Relaxed structures: H4NF

In H4NF, every N atom was replaced by P or As. Each began in the structure of H4NF, and the atoms and the lattice relaxed within its symmetry.

H4PF (P63mc), relaxed in PBE (Quantum ESPRESSO):
{"group": "P6_3mc", "cell": {"a": 5.19, "c": 8.402}, "sites": [["F", "2b", "1/3", "2/3", 0.9975], ["H", "2b", "1/3", "2/3", 0.2018], ["H", "6c", 0.0281, 0.5141, 0.432], ["P", "2b", "1/3", "2/3", 0.3748]]}
